Si5Sn (R32)

Si5Sn was built from Au5Sn (R32) by replacing Au by Si.

Structure relaxed by PBEsol in our DFT code. Relaxed separately: the machine-learned potential PET-MAD-S 1.6 and PW91 (VASP).

Computing times, on virtual CPUs of a shared Intel Xeon (Granite Rapids) server
Method | k-points | One run
PBEsol (our DFT code) | 9×9×9 | 64 s on 1 CPU
PW91 (VASP) | 9×9×9 | not given
PET-MAD-S 1.6 | n/a | under 1 s on 1 CPU
One run is the wall time to compute the 6-atom cell from scratch, at fixed geometry with those k-points, plus any analysis of its bands, orbitals and charges, which differs between methods.

The cell's proportions changed by 68% as it relaxed. The density of states is a broadened average over interpolated bands, and can be 20% or more from the value at the Fermi level itself. PBEsol: This metal's shear constants change too much with the k-mesh or smearing to give.

The crystal is trigonal (R32). Its primitive cell in extended XYZ format, in Å:
6
Lattice="2.9869 1.7245 3.3638 -2.9869 1.7245 3.3638 0 -3.449 3.3638" pbc="T T T"
Sn 0 0 0
Si 0 0 7.074
Si 0.794 -1.376 5.046
Si 0.794 1.376 5.046
Si -1.589 0 5.046
Si 0 0 3.018

Property | PBEsol | PET-MAD-S 1.6 | PW91
Formation energy (eV/atom) | 0.349 | 0.638 | 0.480
Volume per atom (Å³) | 17.33 | 17.63 | 18.11
Bulk modulus (GPa) | 85 | 66 | n/a
Density of states at E_F (states/eV per atom) | 0.39 | n/a | 0.40
Highest phonon at Γ (cm⁻¹) | 310 | 270 | n/a

It has no band gap in PBEsol.

At 0 K, PBEsol finds no imaginary vibration at the zone centre, though PET-MAD-S 1.6 finds a vibration that is very soft or unstable. In PBEsol it is unstable against its elements.